Relaxed structures: NaLiSO

Hydrostatic pressure was applied to NaLiSO. The atoms and the lattice relaxed at each pressure.

NaLiSO (P3m1), unstable to distortion according to a learned potential, relaxed in PBEsol+D3(BJ) (GPAW):
{"group": "P3m1", "cell": {"a": 3.926, "c": 9.386}, "sites": [["Li", "1a", 0, 0, 0.2275], ["Li", "1b", "1/3", "2/3", 0.0267], ["Na", "1a", 0, 0, 0.5052], ["Na", "1c", "2/3", "1/3", 0.7997], ["O", "1b", "1/3", "2/3", 0.8354], ["O", "1c", "2/3", "1/3", 0.3175], ["S", "1b", "1/3", "2/3", 0.6532], ["S", "1c", "2/3", "1/3", 0.1347]]}

NaLiSO (P3m1), unstable to distortion according to a learned potential, relaxed in PBEsol+D3 (SIESTA):
{"group": "P3m1", "cell": {"a": 3.943, "c": 9.422}, "sites": [["Li", "1a", 0, 0, 0.2301], ["Li", "1b", "1/3", "2/3", 0.0254], ["Na", "1a", 0, 0, 0.503], ["Na", "1c", "2/3", "1/3", 0.8002], ["O", "1b", "1/3", "2/3", 0.8359], ["O", "1c", "2/3", "1/3", 0.3196], ["S", "1b", "1/3", "2/3", 0.6516], ["S", "1c", "2/3", "1/3", 0.1343]]}

NaLiSO (P3m1), at 5 GPa, relaxed in PBE (ABINIT):
{"group": "P3m1", "cell": {"a": 3.869, "c": 9.197}, "sites": [["Li", "1a", 0, 0, 0.2262], ["Li", "1b", "1/3", "2/3", 0.0275], ["Na", "1a", 0, 0, 0.4993], ["Na", "1c", "2/3", "1/3", 0.8004], ["O", "1b", "1/3", "2/3", 0.8375], ["O", "1c", "2/3", "1/3", 0.3228], ["S", "1b", "1/3", "2/3", 0.6508], ["S", "1c", "2/3", "1/3", 0.1354]]}

NaLiSO (P3m1), at 5 GPa, relaxed in PBEsol+D3(BJ) (GPAW):
{"group": "P3m1", "cell": {"a": 3.779, "c": 9.032}, "sites": [["Li", "1a", 0, 0, 0.2309], ["Li", "1b", "1/3", "2/3", 0.0302], ["Na", "1a", 0, 0, 0.4945], ["Na", "1c", "2/3", "1/3", 0.8013], ["O", "1b", "1/3", "2/3", 0.8358], ["O", "1c", "2/3", "1/3", 0.3252], ["S", "1b", "1/3", "2/3", 0.6474], ["S", "1c", "2/3", "1/3", 0.1346]]}

NaLiSO (P3m1), at 5 GPa, relaxed in PBEsol+D3 (SIESTA):
{"group": "P3m1", "cell": {"a": 3.783, "c": 9.066}, "sites": [["Li", "1a", 0, 0, 0.2328], ["Li", "1b", "1/3", "2/3", 0.0295], ["Na", "1a", 0, 0, 0.4912], ["Na", "1c", "2/3", "1/3", 0.8036], ["O", "1b", "1/3", "2/3", 0.8364], ["O", "1c", "2/3", "1/3", 0.3269], ["S", "1b", "1/3", "2/3", 0.6463], ["S", "1c", "2/3", "1/3", 0.1334]]}

NaLiSO (P3m1), at 10 GPa, relaxed in PBE (ABINIT):
{"group": "P3m1", "cell": {"a": 3.757, "c": 8.946}, "sites": [["Li", "1a", 0, 0, 0.2288], ["Li", "1b", "1/3", "2/3", 0.03], ["Na", "1a", 0, 0, 0.4925], ["Na", "1c", "2/3", "1/3", 0.8019], ["O", "1b", "1/3", "2/3", 0.8381], ["O", "1c", "2/3", "1/3", 0.3272], ["S", "1b", "1/3", "2/3", 0.6471], ["S", "1c", "2/3", "1/3", 0.1344]]}

NaLiSO (P3m1), at 10 GPa, relaxed in PBEsol+D3(BJ) (GPAW):
{"group": "P3m1", "cell": {"a": 3.675, "c": 8.831}, "sites": [["Li", "1a", 0, 0, 0.233], ["Li", "1b", "1/3", "2/3", 0.0324], ["Na", "1a", 0, 0, 0.4879], ["Na", "1c", "2/3", "1/3", 0.8044], ["O", "1b", "1/3", "2/3", 0.8361], ["O", "1c", "2/3", "1/3", 0.3286], ["S", "1b", "1/3", "2/3", 0.6446], ["S", "1c", "2/3", "1/3", 0.133]]}

NaLiSO (P3m1), at 10 GPa, relaxed in PBEsol+D3 (SIESTA):
{"group": "P3m1", "cell": {"a": 3.679, "c": 8.859}, "sites": [["Li", "1a", 0, 0, 0.2345], ["Li", "1b", "1/3", "2/3", 0.0315], ["Na", "1a", 0, 0, 0.4859], ["Na", "1c", "2/3", "1/3", 0.806], ["O", "1b", "1/3", "2/3", 0.8368], ["O", "1c", "2/3", "1/3", 0.33], ["S", "1b", "1/3", "2/3", 0.6436], ["S", "1c", "2/3", "1/3", 0.1316]]}

NaLiSO (P3m1), at 20 GPa, relaxed in PBE (ABINIT):
{"group": "P3m1", "cell": {"a": 3.597, "c": 8.658}, "sites": [["Li", "1a", 0, 0, 0.2323], ["Li", "1b", "1/3", "2/3", 0.0331], ["Na", "1a", 0, 0, 0.4836], ["Na", "1c", "2/3", "1/3", 0.8065], ["O", "1b", "1/3", "2/3", 0.8386], ["O", "1c", "2/3", "1/3", 0.3311], ["S", "1b", "1/3", "2/3", 0.6436], ["S", "1c", "2/3", "1/3", 0.1313]]}

NaLiSO (P3m1), at 20 GPa, relaxed in PBEsol+D3(BJ) (GPAW):
{"group": "P3m1", "cell": {"a": 3.543, "c": 8.551}, "sites": [["Li", "1a", 0, 0, 0.2358], ["Li", "1b", "1/3", "2/3", 0.0347], ["Na", "1a", 0, 0, 0.4816], ["Na", "1c", "2/3", "1/3", 0.8064], ["O", "1b", "1/3", "2/3", 0.8369], ["O", "1c", "2/3", "1/3", 0.3327], ["S", "1b", "1/3", "2/3", 0.6411], ["S", "1c", "2/3", "1/3", 0.1308]]}

NaLiSO (P3m1), at 20 GPa, relaxed in PBEsol+D3 (SIESTA):
{"group": "P3m1", "cell": {"a": 3.543, "c": 8.579}, "sites": [["Li", "1a", 0, 0, 0.2369], ["Li", "1b", "1/3", "2/3", 0.0336], ["Na", "1a", 0, 0, 0.4811], ["Na", "1c", "2/3", "1/3", 0.8074], ["O", "1b", "1/3", "2/3", 0.8379], ["O", "1c", "2/3", "1/3", 0.3336], ["S", "1b", "1/3", "2/3", 0.6404], ["S", "1c", "2/3", "1/3", 0.1291]]}
